Ce2SnPbO6 (R3)

Ce2SnPbO6 was modelled from CePbO3 (R3c; itself made from In2O3 by substitution) by replacing 50% of the Pb by Sn in an ordered pattern.

Method
Structure relaxed by PBEsol in the program VASP. Also run on that structure: the hybrid HSE06 (VASP). Relaxed separately: the machine-learned potential SevenNet-0+D3(BJ).

Computing times, on virtual CPUs of a shared server
Method | k-points | One run
PBEsol (VASP) | 5×5×5 | 3.5 min on 2 CPUs
mBJ (VASP) | 5×5×5 | 18 min on 2 CPUs
HSE06 (VASP) | 3×3×3 | 9.5 min on 4 CPUs
SevenNet-0+D3(BJ) | n/a | under 1 s on 1 CPU
One run is the wall time to compute the 10-atom cell from scratch, at fixed geometry with those k-points, plus any analysis of its bands, orbitals and charges, which differs between methods.

Spin-orbit coupling is left out of the properties listed below, though the crystal holds Pb.

Properties
Property | Method and value
Band gap (eV) | PBEsol gives 1.22, HSE06 gives 2.53
Formation energy (eV/atom) | PBEsol gives −2.454, SevenNet-0+D3(BJ) gives −2.492
Volume per atom (Å³) | PBEsol gives 16.20, SevenNet-0+D3(BJ) gives 16.56

In PBEsol the gap is nearly direct; the valence edge is mainly O p and Sn s; the conduction edge is mainly Ce f.

Stability
At 0 K, PBEsol finds no imaginary vibration at the zone centre, though SevenNet-0+D3(BJ) finds it unstable against strain. Its PBEsol energy of mixing from CePbO3 and CeSnO3 in the R3c structure is +7 meV/atom.

Structure
The crystal is trigonal (R3). Its primitive cell in JSON:
{"lattice_angstrom": [[3.087, 1.7823, 4.9085], [-3.087, 1.7823, 4.9085], [0.0, -3.5645, 4.9085]], "species": ["O", "O", "O", "O", "O", "O", "Ce", "Ce", "Sn", "Pb"], "fractional": [[0.0374, 0.6836, 0.5235], [0.6836, 0.5235, 0.0374], [0.5235, 0.0374, 0.6836], [0.0308, 0.1765, 0.5547], [0.5547, 0.0308, 0.1765], [0.1765, 0.5547, 0.0308], [0.8608, 0.8608, 0.8608], [0.358, 0.358, 0.358], [0.6421, 0.6421, 0.6421], [0.1327, 0.1327, 0.1327]]}